Trigonal AgAu2Sn4 from first principles

AgAu2Sn4 was modelled from PdAu2In4 (R-3m) by replacing In by Sn, then replacing Pd by Ag.

Structure relaxed by r2SCAN in our DFT code. Relaxed separately: PBEsol (our DFT code).

Computing times, on virtual CPUs of a shared AMD EPYC server
Method | k-points | One run
r2SCAN (our DFT code) | 10×10×10 | 1.9 min on 1 CPU
r2SCAN (VASP) | 10×10×10 | not given
PBEsol (our DFT code) | 10×10×10 | 1.8 min on 1 CPU
r2SCAN (our DFT code, second run) | 10×10×10 | 68 s on 1 CPU
HSE06 (our DFT code) | 8×8×8 | 56 s on 12 CPUs
HSE12s (our DFT code) | 8×8×8 | 65 s on 12 CPUs
One run is the wall time to compute the 7-atom cell from scratch, at fixed geometry with those k-points, plus any analysis of its bands, orbitals and charges, which differs between methods.

The density of states is a broadened average over interpolated bands, and can be 20% or more from the value at the Fermi level itself.

Property | Method and value
Formation energy (eV/atom) | r2SCAN gives −0.041, PBEsol gives −0.140
Volume per atom (Å³) | r2SCAN gives 24.01, PBEsol gives 23.49
Bulk modulus (GPa) | PBEsol gives 80
Density of states at E_F (states/eV per atom) | r2SCAN gives 0.40, PBEsol gives 0.41
Highest phonon at Γ (cm⁻¹) | PBEsol gives 163

It has no band gap in r2SCAN. It has none in HSE06 or HSE12s either. With 13×13×13 k-points in place of 10×10×10, r2SCAN gives a density of states at E_F of 0.36 states/eV per atom. The machine-learned potential SevenNet-0 has no result, as it relaxes the parent to another structure.

At 0 K, PBEsol finds no imaginary vibration at the zone centre.

data_AgAu2Sn4
_symmetry_space_group_name_H-M 'R-3m'
_symmetry_Int_Tables_number 166
_cell_length_a 4.545
_cell_length_b 4.545
_cell_length_c 28.185
_cell_angle_alpha 90
_cell_angle_beta 90
_cell_angle_gamma 120
loop_
_atom_site_label
_atom_site_fract_x
_atom_site_fract_y
_atom_site_fract_z
Ag1 0 0 0
Sn1 0 0 0.2024
Sn2 0 0 0.3814
Au1 0 0 0.0991